Relaxed structures: In3NAsSb

The N and As atoms of In3NAsSb were arranged in different patterns on the sites that they share. All patterns used one cell of 12 atoms with 4 of these sites, and the atoms and the lattice relaxed.

In3NAsSb (Cm), Cm order with 33% unlike pairs, relaxed in PBEsol:
{"group": "Cm", "cell": {"a": 7.054, "b": 4.1, "c": 10.533, "beta": 90.16}, "sites": [["As", "2a", 0.3329, 0, 0.6467], ["In", "2a", 0.1668, 0.5, 0.5467], ["In", "2a", 0.334, 0, 0.8915], ["In", "2a", 0.4997, 0.5, 0.2989], ["N", "2a", 0.1668, 0.5, 0.3417], ["Sb", "2a", 0.4997, 0.5, 0.0244]]}

In3NAsSb (Cm), Cm order with 33% unlike pairs, relaxed in r2SCAN:
{"group": "Cm", "cell": {"a": 7.133, "b": 4.13, "c": 10.512, "beta": 90.08}, "sites": [["As", "2a", 0.3333, 0, 0.6465], ["In", "2a", 0.1669, 0.5, 0.5481], ["In", "2a", 0.3336, 0, 0.8929], ["In", "2a", 0.4997, 0.5, 0.2974], ["N", "2a", 0.1668, 0.5, 0.3424], ["Sb", "2a", 0.4998, 0.5, 0.0227]]}

In3NAsSb (Cm), Cm order with 67% unlike pairs, relaxed in PBEsol:
{"group": "Cm", "cell": {"a": 21.79, "b": 4.076, "c": 7.123, "beta": 108.97}, "sites": [["As", "2a", 0.1715, 0, 0.5049], ["As", "2a", 0.3311, 0, 0.002], ["In", "2a", 0.0452, 0, 0.3642], ["In", "2a", 0.077, 0.5, 0.9272], ["In", "2a", 0.2042, 0, 0.9076], ["In", "2a", 0.2167, 0.5, 0.3516], ["In", "2a", 0.3531, 0.5, 0.8013], ["In", "2a", 0.3572, 0, 0.4011], ["N", "2a", 0.1802, 0.5, 0.0215], ["N", "2a", 0.3236, 0.5, 0.4784], ["Sb", "2a", 0.4945, 0.5, 0.9599], ["Sb", "2a", 0.4956, 0, 0.5304]]}

In3NAsSb (Cm), Cm order with 67% unlike pairs, relaxed in r2SCAN:
{"group": "Cm", "cell": {"a": 21.768, "b": 4.116, "c": 7.179, "beta": 109.02}, "sites": [["As", "2a", 0.1699, 0.5, 0.9995], ["As", "2a", 0.3276, 0.5, 0.4955], ["In", "2a", 0.1419, 0.5, 0.6004], ["In", "2a", 0.1455, 0, 0.1965], ["In", "2a", 0.2834, 0, 0.6497], ["In", "2a", 0.2967, 0.5, 0.094], ["In", "2a", 0.4254, 0, 0.0782], ["In", "2a", 0.4543, 0.5, 0.6317], ["N", "2a", 0.176, 0, 0.5198], ["N", "2a", 0.3212, 0, 0.9794], ["Sb", "2a", 0.0037, 0.5, 0.4747], ["Sb", "2a", 0.0042, 0, 0.0306]]}

In3NAsSb (Cm), Cm order with 56% unlike pairs, relaxed in PBEsol:
{"group": "Cm", "cell": {"a": 21.974, "b": 4.052, "c": 7.078, "beta": 107.87}, "sites": [["As", "2a", 0.1722, 0.5, 0.3306], ["As", "2a", 0.3289, 0, 0.6474], ["In", "2a", 0.0505, 0.5, 0.2517], ["In", "2a", 0.0759, 0, 0.7476], ["In", "2a", 0.2064, 0, 0.5739], ["In", "2a", 0.2147, 0.5, 0.0081], ["In", "2a", 0.3494, 0, 0.289], ["In", "2a", 0.3628, 0.5, 0.8857], ["N", "2a", 0.1794, 0, 0.8492], ["N", "2a", 0.3211, 0.5, 0.1315], ["Sb", "2a", 0.4913, 0, 0.5413], ["Sb", "2a", 0.4974, 0.5, 0.994]]}

In3NAsSb (Cm), Cm order with 56% unlike pairs, relaxed in r2SCAN:
{"group": "Cm", "cell": {"a": 22.052, "b": 4.094, "c": 7.138, "beta": 108.4}, "sites": [["As", "2a", 0.174, 0.5, 0.3337], ["As", "2a", 0.3285, 0, 0.654], ["In", "2a", 0.0523, 0.5, 0.2414], ["In", "2a", 0.0736, 0, 0.7454], ["In", "2a", 0.2057, 0, 0.5763], ["In", "2a", 0.2143, 0.5, 0.0093], ["In", "2a", 0.3496, 0, 0.2962], ["In", "2a", 0.3623, 0.5, 0.8906], ["N", "2a", 0.1779, 0, 0.8483], ["N", "2a", 0.321, 0.5, 0.1354], ["Sb", "2a", 0.4935, 0, 0.5257], ["Sb", "2a", 0.4971, 0.5, 0.9937]]}

In3NAsSb (Cm), relaxed in PBEsol:
{"group": "Cm", "cell": {"a": 7.074, "b": 4.106, "c": 10.505, "beta": 90.12}, "sites": [["As", "2a", 0.1664, 0.5, 0.359], ["In", "2a", 0.0002, 0, 0.2638], ["In", "2a", 0.1666, 0.5, 0.6128], ["In", "2a", 0.3337, 0, 0.8608], ["N", "2a", 0.3334, 0, 0.658], ["Sb", "2a", 0.4996, 0.5, 0.9956]]}

In3NAsSb (Cm), relaxed in r2SCAN:
{"group": "Cm", "cell": {"a": 7.144, "b": 4.134, "c": 10.494, "beta": 90.07}, "sites": [["As", "2a", 0.1664, 0.5, 0.358], ["In", "2a", 0.1666, 0.5, 0.6121], ["In", "2a", 0.3337, 0, 0.8625], ["In", "2a", 0.5, 0.5, 0.2641], ["N", "2a", 0.3334, 0, 0.6588], ["Sb", "2a", 0.4999, 0.5, 0.9944]]}
